Crystal record: CdHgH3F (Amm2)

This crystal was modelled from MgHgH3F (Amm2; itself made from MgH2 by substitution) by replacing Mg by Cd.

The geometry is from PBE+D3(BJ) (420 eV cutoff) under symmetry constraints. Single-point runs followed with the hybrid HSE06 and r2SCAN.

Computing times, on virtual CPUs of a shared Intel Xeon (Granite Rapids) server
Method | k-points | One run
PBE+D3(BJ) | 13×8×8 | 27 s on 1 CPU
r2SCAN | 13×8×8 | 4.3 min on 1 CPU
HSE06 | 7×5×5 | 4.2 min on 1 CPU
One run is the wall time to compute the 6-atom cell from scratch, at fixed geometry with those k-points, plus any analysis of its bands, orbitals and charges, which differs between methods.

The cell's proportions changed by 23% as it relaxed. A machine-learned potential finds that this structure, once disturbed, distorts and gains at least 67 meV per atom. The HSE06 k-mesh misses a band edge, which was reached by a step of 0.48 eV along the PBE+D3(BJ) bands. Spin-orbit coupling is left out of the properties listed below, though the crystal holds Hg.

The crystal is orthorhombic (Amm2). Its primitive cell in POSCAR format:
CdHgH3F
1.0
3.7244 0 0
0 3.2103 3.5406
0 -3.2103 3.5406
H F Cd Hg
3 1 1 1
Direct
0 0.7352 0.7352
0.5 0.7916 0.2495
0.5 0.2495 0.7916
0 0.2705 0.2705
0.5 0.4876 0.4876
0 0.9655 0.9655

At 0 K, PBE+D3(BJ) finds a vibration that is very soft or unstable.

Band gap (eV): PBE+D3(BJ) gives 1.23, HSE06 gives 2.16, r2SCAN gives 1.59
Formation energy (eV/atom): PBE+D3(BJ) gives −0.181
Volume per atom (Å³): PBE+D3(BJ) gives 14.11
Harmonic-mean electron mass (m_e): PBE+D3(BJ) gives 0.321, r2SCAN gives 0.331
Harmonic-mean hole mass (m_e): PBE+D3(BJ) gives 0.48, r2SCAN gives 0.50
Highest TO phonon at Γ (cm⁻¹): PBE+D3(BJ) gives 1889

In PBE+D3(BJ) the gap is indirect; the valence edge is mainly H s and Hg d.